Cubic MoNi2 from first principles

MoNi2 was derived from NbCo2 (Fd-3m) by replacing Co by Ni, then replacing Nb by Mo.

How was it computed?
Our DFT code relaxed the cell in r2SCAN, with our DFT code's soft PAW datasets, plane waves to 500 eV, Gaussian smearing of 0.1 eV. That geometry also served for RPA@r2SCAN (VASP). A copy was also relaxed with PBEsol (our DFT code).

Computing times, on virtual CPUs of a shared AMD EPYC server
Method | k-points | One run
r2SCAN (our DFT code) | 9×9×9 | 25 s on 1 CPU
r2SCAN (VASP) | 9×9×9 | not given
PBEsol (our DFT code) | 9×9×9 | 12 s on 1 CPU
r2SCAN+rVV10 (our DFT code) | 9×9×9 | 16 s on 1 CPU
OFR2 (VASP) | 9×9×9 | not given
HSE06 (our DFT code) | 7×7×7 | 39 s on 4 CPUs
HSEsol (our DFT code) | 7×7×7 | 38 s on 4 CPUs
RPA@r2SCAN (VASP) | n/a | not given
One run is the wall time to compute the 6-atom cell from scratch, at fixed geometry with those k-points, plus any analysis of its bands, orbitals and charges, which differs between methods. The RPA's time for a cell covers about twenty starts of its program, on the primitive cell and several k-meshes, which count as one run.

The properties listed below are for a state with no moment on Ni. The RPA's numerical error is about 5 meV per atom in a crystal with a clear gap and 15 in one without, or at times three times that, so it doesn't resolve smaller differences. Its formation energies count from magnetic elements whose own energies can be 0.1 to 0.2 eV per atom off. The density of states is a broadened average over interpolated bands, and can be 20% or more from the value at the Fermi level itself. A review of the runs doubts the volume per atom, formation energy, bulk modulus and shear modulus from HSE06 (our DFT code) and HSEsol (our DFT code), as a missing or small moment may come from starting with too little spin, or none.

Where are the atoms?
The crystal is cubic, Fd-3m (No. 227, origin choice 1), with a = 6.592 Å. Its sites are Ni 16d (0.125, 0.125, 0.625); Mo 8a (0, 0, 0).

What is known of its stability?
At 0 K, r2SCAN finds no imaginary vibration at the zone centre.

What does the calculation predict?
Property | Method and value
Formation energy (eV/atom) | r2SCAN gives 0.020, PBEsol gives −0.034, RPA@r2SCAN gives 0.008
Volume per atom (Å³) | r2SCAN gives 11.94, PBEsol gives 11.81
Bulk modulus (GPa) | PBEsol gives 271
Density of states at E_F (states/eV per atom) | r2SCAN gives 1.14, PBEsol gives 1.33
Shear modulus (GPa) | PBEsol gives 130
Debye temperature from elasticity (K) | PBEsol gives 527

It has no band gap in r2SCAN, and the states at the Fermi level are mainly Ni d and Mo d. The hybrid HSE06 in our DFT code disagrees on the formation energy, giving 0.205 eV/atom. Local-orbital vdW-DF in the program SIESTA disagrees on the shear modulus, giving 94 GPa.